TaAlCo3Ni (R3m)

TaAlCo3Ni was modelled from TaRuCo4 (F-43m) by replacing Ru by Al, then replacing 25% of the Co by Cu in an ordered pattern, then replacing Cu by Ni.

How was it computed?
We optimised the atoms and lattice with plane-wave PBEsol in GPAW, keeping the symmetry. We then ran r2SCAN (VASP) on the result. For comparison we relaxed it with the machine-learned potential PET-OMat-S.

Computing times, on virtual CPUs of a shared AMD EPYC server
Method | k-points | One run
PBEsol (GPAW) | 9×9×9 | 2.7 min on 8 CPUs
r2SCAN (VASP) | 9×9×9 | not given
RPA@PBEsol (VASP) | n/a | not given
PET-OMat-S | n/a | under 1 s on 1 CPU
PBEsol+DMFT (w2dynamics) | 12×12×12 | not given
One run is the wall time to compute the 6-atom cell from scratch, at fixed geometry with those k-points, plus any analysis of its bands, orbitals and charges, which differs between methods. The RPA's time for a cell covers about twenty starts of its program, on the primitive cell and several k-meshes, which count as one run. DMFT's k-points and times are for primitive cells, which can have fewer atoms, and one run covers its bands and all the iterations of its loop.

The density of states is a broadened average over interpolated bands, and can be 20% or more from the value at the Fermi level itself. The spins were started parallel, and another order may lie lower.

Where are the atoms?
data_TaAlCo3Ni
_symmetry_space_group_name_H-M 'R3m'
_symmetry_Int_Tables_number 160
_cell_length_a 4.674
_cell_length_b 4.674
_cell_length_c 11.342
_cell_angle_alpha 90
_cell_angle_beta 90
_cell_angle_gamma 120
loop_
_atom_site_label
_atom_site_fract_x
_atom_site_fract_y
_atom_site_fract_z
Ni1 0 0 0.3759
Co1 0.1679 0.3358 0.2089
Al1 0 0 0.7496
Ta1 0 0 0.9978

What does the calculation predict?
Formation energy (eV/atom): PBEsol gives −0.285, PET-OMat-S gives −0.276
Spin moment per atom (μB): PBEsol gives 0.25, r2SCAN gives 0.62
Volume per atom (Å³): PBEsol gives 11.92, PET-OMat-S gives 12.22
Density of states at E_F (states/eV per atom): PBEsol gives 1.20, r2SCAN gives 0.78

It has no band gap in PBEsol, and the states at the Fermi level are mainly Co d. Dynamical mean-field theory (PBEsol+DMFT in w2dynamics; U = 7.3 eV and J = 0.88 eV on Co d; U = 8.5 eV and J = 0.93 eV on Ni d) describes the paramagnet at 600 K. Such results depend on U and J. The paramagnet is a Fermi liquid. It has a mass enhancement of 1.4 and no large unscreened d moment.

What is known of its stability?
At 0 K, PET-OMat-S finds it unstable, with imaginary vibration at the zone centre (down to 34i cm⁻¹). The RPA's numerical error is about 5 meV per atom in a crystal with a clear gap and 15 in one without (40 in a magnetic metal), or at times three times that, so it doesn't resolve smaller differences. Its formation energies count from magnetic elements whose own energies can be 0.1 to 0.2 eV per atom off. In RPA@PBEsol (VASP), at the PBEsol geometry and so with some strain energy, this crystal's formation energy from the elements is −0.190 eV/atom.